Relaxed structures: Sr4Ti3O10

The amount of Zr in Sr4Ti3O10 was varied, by putting it in place of one Sr atom (9-fold site) in cells of 34 and 17 atoms. In each cell the atoms and the lattice relaxed.

Sr4Ti3O10 (I4/mmm), relaxed in vdW-DF3-opt1 (Quantum ESPRESSO):
{"group": "I4/mmm", "cell": {"a": 3.896, "c": 28.052}, "sites": [["O", "4c", 0, 0.5, 0], ["O", "4e", 0, 0, 0.0696], ["O", "4e", 0, 0, 0.2098], ["O", "8g", 0, 0.5, 0.139], ["Sr", "4e", 0, 0, 0.2976], ["Sr", "4e", 0, 0, 0.4315], ["Ti", "2a", 0, 0, 0], ["Ti", "4e", 0, 0, 0.1403]]}

Zr substituting for Sr (9-fold site) in Sr4Ti3O10 (I4/mmm), 12.5% Zr, spin-polarized, relaxed in r2SCAN (our DFT code):
34
Lattice="-3.9113 3.9078 0.0029 -3.9072 -3.9036 -0.0078 -1.9449 -1.9326 14.0424" pbc="T T T"
O -5.859 0.01 0.023
Ti -3.897 0.014 0.012
O -3.896 1.955 0.115
O -3.981 -3.795 1.938
Sr -5.86 -1.939 1.894
Sr -5.854 1.948 1.9
O -3.836 -0.109 1.983
Ti -3.911 -3.896 3.75
O -5.887 -0.005 3.883
O -3.906 1.974 3.892
Ti -3.9 -0.012 3.957
O -3.908 -1.99 4.053
O -1.92 -0.013 4.052
Sr -5.89 -1.923 5.704
Sr -5.859 1.906 5.707
O -3.995 0.065 5.898
O -7.561 -0.086 6.539
O -5.518 -2.375 8.101
O -1.782 -1.466 8.095
Sr -3.934 -0.009 8.282
Zr -4.246 -3.94 8.425
O -6.232 0.037 9.574
O -7.827 -2.037 9.915
Ti -5.899 -1.912 10.124
Ti -2.008 -1.939 10.109
O -3.919 -1.741 10.117
O -5.694 -3.87 10.277
O -5.93 -1.709 11.984
O -5.794 1.75 11.983
Sr -3.91 -3.873 12.156
Sr -3.859 0.023 12.157
O -5.851 -3.882 13.862
O -3.894 -1.936 13.937
Ti -5.846 1.959 13.98

Zr substituting for Sr (9-fold site) in Sr4Ti3O10 (I4/mmm), 12.5% Zr, spin-polarized, relaxed in PBEsol (our DFT code) (doubtful):
34
Lattice="-3.8976 3.8906 0.0018 -3.8907 -3.8837 -0.0075 -1.9351 -1.9253 13.9218" pbc="T T T"
O -5.836 0.009 0.027
Ti -3.881 0.014 0.01
O -3.882 1.948 0.122
O -3.97 -3.765 1.921
Sr -5.836 -1.928 1.884
Sr -5.831 1.941 1.887
O -3.815 -0.118 1.961
Ti -3.894 -3.876 3.738
O -5.862 -0.004 3.844
Ti -3.884 -0.012 3.933
O -3.891 1.964 3.853
O -3.892 -1.976 4.031
O -1.915 -0.013 4.028
Sr -5.868 -1.908 5.655
Sr -5.83 1.895 5.655
O -3.994 0.077 5.865
O -7.537 -0.086 6.465
O -5.501 -2.367 8.022
O -1.779 -1.456 8.015
Sr -3.899 -0.008 8.22
Zr -4.223 -3.92 8.354
O -6.191 0.036 9.482
O -7.799 -2.007 9.821
Ti -5.874 -1.901 10.024
Ti -1.997 -1.933 10.009
O -3.904 -1.755 10.025
O -5.692 -3.853 10.192
O -5.906 -1.694 11.888
O -5.765 1.731 11.883
Sr -3.89 -3.857 12.047
Sr -3.843 0.02 12.053
O -5.822 -3.867 13.73
O -3.874 -1.926 13.812
Ti -5.821 1.949 13.861

Zr substituting for Sr (9-fold site) in Sr4Ti3O10 (I4/mmm), 25% Zr, relaxed in r2SCAN (our DFT code):
17
Lattice="0.0511 -3.8898 -0.0095 -3.9255 0.0511 0.0006 1.9905 -2.0044 -13.8113" pbc="T T T"
O 2.004 -3.991 -13.806
O 0.021 -2.003 -13.77
Ti 1.977 -2.044 -13.767
Sr 0.045 -3.973 -11.848
O -1.938 -2.004 -11.798
Ti -1.931 -2.011 -9.896
O -1.885 -3.955 -9.828
O 0.028 -2.037 -9.807
Sr 0.103 -3.989 -8.146
O -2.045 -2.004 -7.601
O -0.778 -3.911 -5.93
Zr -1.65 -2.011 -5.591
O 0.29 -1.82 -4.593
Ti 0.087 -3.774 -3.971
O -1.854 -3.291 -3.79
O 0.075 -4.001 -2.06
Sr -1.965 -1.912 -1.735

Zr substituting for Sr (9-fold site) in Sr4Ti3O10 (I4/mmm), 25% Zr, relaxed in PBEsol (our DFT code):
17
Lattice="0.052 -3.8748 -0.0083 -3.9064 0.052 0.0033 1.9909 -1.9929 -13.7044" pbc="T T T"
O 2.003 -3.974 -13.702
O 0.029 -1.99 -13.664
Ti 1.976 -2.034 -13.659
Sr 0.054 -3.956 -11.746
O -1.918 -1.993 -11.703
Ti -1.908 -2 -9.799
O -1.859 -3.937 -9.745
O 0.042 -2.026 -9.725
Sr 0.12 -3.97 -8.078
O -2.025 -1.992 -7.556
O -0.775 -3.893 -5.886
Zr -1.645 -1.998 -5.544
O 0.286 -1.814 -4.565
Ti 0.086 -3.757 -3.949
O -1.845 -3.264 -3.756
O 0.075 -3.993 -2.049
Sr -1.957 -1.904 -1.714

Zr substituting for Sr (9-fold site) in Sr4Ti3O10 (I4/mmm), 25% Zr, relaxed in vdW-DF3-opt1 (Quantum ESPRESSO):
17
Lattice="0.0517 -3.8826 -0.009 -3.9169 0.0516 0.0029 1.9948 -1.9993 -13.7447" pbc="T T T"
O 2.007 -3.982 -13.741
O 0.028 -1.994 -13.704
Ti 1.98 -2.038 -13.7
Sr 0.053 -3.964 -11.783
O -1.925 -1.998 -11.738
O -1.866 -3.946 -9.774
Ti -1.915 -2.005 -9.83
O 0.04 -2.031 -9.758
Sr 0.12 -3.98 -8.103
O -2.036 -1.997 -7.579
O -0.776 -3.903 -5.907
Zr -1.651 -2.004 -5.562
O 0.288 -1.82 -4.573
Ti 0.086 -3.77 -3.959
O -1.85 -3.283 -3.765
O 0.075 -4.002 -2.051
Sr -1.962 -1.904 -1.725
